Relaxed structures: FeCoB2

Biaxial strain was applied to FeCoB2 in the (001) plane. Positive strain is tensile. The atoms and the rest of the lattice relaxed, so that the only stress is the imposed one.

FeCoB2 (I-4m2), -0.75% biaxial strain in the (001) plane, spin-polarized, relaxed in PBE (Quantum ESPRESSO):
{"group": "I-4m2", "cell": {"a": 2.921, "c": 14.755}, "sites": [["B", "4e", 0, 0, 0.3436], ["B", "4f", 0, 0.5, 0.0858], ["Co", "4f", 0, 0.5, 0.5545], ["Fe", "4e", 0, 0, 0.1962]]}

FeCoB2 (I-4m2), -1.5% biaxial strain in the (001) plane, spin-polarized, relaxed in PBE (Quantum ESPRESSO):
{"group": "I-4m2", "cell": {"a": 2.899, "c": 14.838}, "sites": [["B", "4e", 0, 0, 0.1568], ["B", "4f", 0, 0.5, 0.5859], ["Co", "4f", 0, 0.5, 0.0545], ["Fe", "4e", 0, 0, 0.3039]]}

FeCoB2 (I-4m2), -2.25% biaxial strain in the (001) plane, spin-polarized, relaxed in PBE (Quantum ESPRESSO):
{"group": "I-4m2", "cell": {"a": 2.877, "c": 14.928}, "sites": [["B", "4e", 0, 0, 0.3428], ["B", "4f", 0, 0.5, 0.0859], ["Co", "4f", 0, 0.5, 0.5544], ["Fe", "4e", 0, 0, 0.1959]]}

FeCoB2 (I-4m2), -2.25% biaxial strain in the (001) plane, other dimensions held, spin-polarized, relaxed in PBE (Quantum ESPRESSO):
{"group": "I-4m2", "cell": {"a": 2.877, "c": 14.68}, "sites": [["B", "4e", 0, 0, 0.1575], ["B", "4f", 0, 0.5, 0.5859], ["Co", "4f", 0, 0.5, 0.0543], ["Fe", "4e", 0, 0, 0.304]]}
